Relaxed structures: YCuO2

In YCuO2, one Cu atom in 7 was replaced by Sc, Rh or Hf. All runs used one cell of 28 atoms, in which the atoms and the lattice relaxed.

Sc substituting for Cu in YCuO2 (R-3m), 1 in 7, relaxed in HSE06:
{"group": "R-3", "cell": {"a": 9.334, "c": 17.266}, "sites": [["Cu", "18f", 0.0615, 0.2577, 0.1661], ["O", "6c", 0, 0, 0.3875], ["O", "18f", 0.0485, 0.2427, 0.2723], ["O", "18f", 0.0525, 0.2394, 0.0599], ["Sc", "3b", 0, 0, 0.5], ["Y", "3a", 0, 0, 0], ["Y", "18f", 0.0475, 0.2405, 0.6726]]}

Sc substituting for Cu in YCuO2 (R-3m), 1 in 7, relaxed in PBEsol:
{"group": "R-3", "cell": {"a": 9.265, "c": 17.066}, "sites": [["Cu", "18f", 0.0491, 0.4616, 0.8323], ["O", "6c", 0, 0, 0.3856], ["O", "18f", 0.0497, 0.2465, 0.2712], ["O", "18f", 0.0555, 0.2407, 0.0602], ["Sc", "3b", 0, 0, 0.5], ["Y", "3a", 0, 0, 0], ["Y", "18f", 0.0476, 0.2402, 0.6747]]}

Sc substituting for Cu in YCuO2 (R-3m), 1 in 7, relaxed in r2SCAN:
{"group": "R-3", "cell": {"a": 9.322, "c": 17.205}, "sites": [["Cu", "18f", 0.0583, 0.4647, 0.8324], ["O", "6c", 0, 0, 0.386], ["O", "18f", 0.0496, 0.2458, 0.2713], ["O", "18f", 0.0549, 0.2405, 0.0602], ["Sc", "3b", 0, 0, 0.5], ["Y", "3a", 0, 0, 0], ["Y", "18f", 0.0477, 0.2402, 0.6743]]}

Sc substituting for Cu in YCuO2 (R-3m), 1 in 7, relaxed in r2SCAN+rVV10:
{"group": "R-3", "cell": {"a": 9.288, "c": 17.173}, "sites": [["Cu", "18f", 0.0576, 0.593, 0.3324], ["O", "6c", 0, 0, 0.1142], ["O", "18f", 0.0496, 0.8033, 0.7712], ["O", "18f", 0.0555, 0.8148, 0.5603], ["Sc", "3a", 0, 0, 0], ["Y", "3b", 0, 0, 0.5], ["Y", "18f", 0.0477, 0.8076, 0.1748]]}

Rh substituting for Cu in YCuO2 (R-3m), 1 in 7, spin-polarized, relaxed in HSE06:
{"group": "R-3", "cell": {"a": 9.353, "c": 17.135}, "sites": [["Cu", "18f", 0.0523, 0.2444, 0.1665], ["O", "6c", 0, 0, 0.3886], ["O", "18f", 0.0477, 0.2402, 0.2731], ["O", "18f", 0.0503, 0.2387, 0.0599], ["Rh", "3b", 0, 0, 0.5], ["Y", "3a", 0, 0, 0], ["Y", "18f", 0.0475, 0.2407, 0.67]]}

Rh substituting for Cu in YCuO2 (R-3m), 1 in 7, spin-polarized, relaxed in PBEsol:
{"group": "R-3", "cell": {"a": 9.315, "c": 16.913}, "sites": [["Cu", "18f", 0.0593, 0.8039, 0.6665], ["O", "6c", 0, 0, 0.1117], ["O", "18f", 0.0481, 0.8066, 0.7731], ["O", "18f", 0.0517, 0.8124, 0.5597], ["Rh", "3a", 0, 0, 0], ["Y", "3b", 0, 0, 0.5], ["Y", "18f", 0.0475, 0.8066, 0.1711]]}

Rh substituting for Cu in YCuO2 (R-3m), 1 in 7, spin-polarized, relaxed in r2SCAN:
{"group": "R-3", "cell": {"a": 9.366, "c": 17.064}, "sites": [["Cu", "18f", 0.0541, 0.8069, 0.6664], ["O", "6c", 0, 0, 0.1125], ["O", "18f", 0.0481, 0.8063, 0.7727], ["O", "18f", 0.0515, 0.8123, 0.56], ["Rh", "3a", 0, 0, 0], ["Y", "3b", 0, 0, 0.5], ["Y", "18f", 0.0475, 0.807, 0.171]]}

Rh substituting for Cu in YCuO2 (R-3m), 1 in 7, spin-polarized, relaxed in r2SCAN+rVV10:
{"group": "R-3", "cell": {"a": 9.33, "c": 17.033}, "sites": [["Cu", "18f", 0.0543, 0.807, 0.6664], ["O", "6c", 0, 0, 0.1125], ["O", "18f", 0.0482, 0.8061, 0.7726], ["O", "18f", 0.0519, 0.8126, 0.5601], ["Rh", "3a", 0, 0, 0], ["Y", "3b", 0, 0, 0.5], ["Y", "18f", 0.0476, 0.8071, 0.1713]]}

Hf substituting for Cu in YCuO2 (R-3m), 1 in 7, spin-polarized, relaxed in HSE06:
28
Lattice="5.267 -1.0181 -5.7394 -3.5086 -4.0766 -5.7363 -1.7587 5.1139 -5.7464" pbc="T T T"
Cu -1.441 -0.362 -14.342
O 1.787 -1.016 -12.575
O -1.813 -1.015 -12.524
O -0.036 2.113 -12.385
Y -0.02 -2.026 -11.717
Y -1.816 0.962 -11.353
Y 1.773 0.962 -11.397
O 1.735 -2.986 -10.573
O -3.543 -0.065 -10.43
O 0.002 -0.086 -10.441
O 1.767 3.001 -10.412
Hf 1.694 -3.159 -8.606
Cu -1.537 -3.124 -8.601
Cu 0.104 -0.155 -8.615
Cu 3.456 -0.204 -8.617
Cu -3.911 0.725 -8.632
Cu -1.989 3 -8.587
O -1.733 -3.127 -6.781
O 3.47 -0.091 -6.791
O 0.091 -0.034 -6.788
O -1.784 3.002 -6.766
Y -1.73 -1.025 -5.924
Y -1.774 5.023 -5.752
Y 0.019 2.032 -5.727
Y 1.773 -1.019 -5.527
O -0.083 -2.047 -4.659
O -1.732 0.929 -4.702
O 1.824 1.06 -4.686

Hf substituting for Cu in YCuO2 (R-3m), 1 in 7, spin-polarized, relaxed in PBEsol:
28
Lattice="5.2272 -1.0062 -5.6287 -3.4801 -4.0457 -5.6207 -1.7426 5.0842 -5.6383" pbc="T T T"
Cu -1.388 -0.165 -14.056
O 1.777 -0.983 -12.411
O -1.83 -0.99 -12.338
O -0.027 2.141 -12.09
Y -0.026 -2.018 -11.584
Y 1.755 0.964 -11.174
Y 3.464 3.998 -11.227
Y -1.794 0.961 -11.139
O 1.716 -2.918 -10.419
O 0.006 -0.136 -10.254
O -3.511 -0.064 -10.175
O 1.775 2.958 -10.123
Cu 3.343 -0.374 -8.453
Cu 0.196 -0.302 -8.454
Cu -3.888 0.867 -8.479
Cu -1.275 -3.119 -8.431
Hf 1.698 -3.001 -8.437
Cu -2.212 2.974 -8.403
O -1.727 -3.131 -6.657
O 3.41 -0.147 -6.653
O 0.144 -0.039 -6.657
O -1.774 2.993 -6.625
Y -1.714 -1.021 -5.88
Y 0.02 2.026 -5.614
Y 1.76 -1.01 -5.301
O -0.13 -2.024 -4.553
O -1.715 0.888 -4.616
O 1.838 1.111 -4.597

Hf substituting for Cu in YCuO2 (R-3m), 1 in 7, spin-polarized, relaxed in r2SCAN:
28
Lattice="5.2573 -1.0148 -5.6782 -3.5052 -4.0756 -5.6758 -1.7541 5.1108 -5.6862" pbc="T T T"
Cu -1.389 -0.196 -14.185
O 1.789 -0.997 -12.513
O -1.842 -1.012 -12.442
O -0.033 2.142 -12.217
Y -0.026 -2.036 -11.681
Y 1.762 0.962 -11.266
Y 3.483 4.012 -11.318
Y -1.809 0.953 -11.238
O 1.722 -2.939 -10.501
O -3.532 -0.076 -10.274
O 0.001 -0.136 -10.342
O 1.768 2.97 -10.224
Cu -3.928 0.844 -8.553
Cu -1.39 -3.147 -8.512
Hf 1.7 -3.069 -8.517
Cu 3.402 -0.32 -8.526
Cu 0.158 -0.25 -8.531
Cu -2.133 2.982 -8.48
O -1.74 -3.154 -6.718
O 3.444 -0.142 -6.716
O 0.13 -0.043 -6.723
O -1.789 3.005 -6.683
Y -1.731 -1.031 -5.923
Y 0.021 2.032 -5.663
Y 1.767 -1.027 -5.381
O -1.728 0.892 -4.653
O -0.126 -2.047 -4.595
O 1.847 1.094 -4.637

Hf substituting for Cu in YCuO2 (R-3m), 1 in 7, spin-polarized, relaxed in r2SCAN+rVV10:
28
Lattice="5.2369 -1.0121 -5.6584 -3.4897 -4.0597 -5.655 -1.7472 5.0912 -5.6652" pbc="T T T"
Cu -1.38 -0.179 -14.132
O 1.788 -0.995 -12.485
O -1.842 -1.006 -12.406
O -0.035 2.139 -12.166
Y -0.025 -2.034 -11.666
Y 3.47 3.996 -11.263
Y -1.798 0.945 -11.189
Y 1.754 0.955 -11.23
O 1.713 -2.92 -10.473
O 0.004 -0.15 -10.31
O -3.514 -0.082 -10.22
O 1.762 2.944 -10.171
Cu -1.379 -3.132 -8.48
Hf 1.688 -3.028 -8.488
Cu 0.168 -0.258 -8.503
Cu 3.387 -0.338 -8.497
Cu -3.916 0.868 -8.523
Cu -2.134 2.977 -8.445
O -1.734 -3.153 -6.693
O 3.427 -0.158 -6.69
O 0.143 -0.045 -6.7
O -1.779 2.996 -6.655
Y -1.721 -1.03 -5.917
Y 0.021 2.022 -5.639
Y 1.761 -1.025 -5.34
O -0.132 -2.039 -4.576
O -1.72 0.879 -4.638
O 1.85 1.1 -4.621
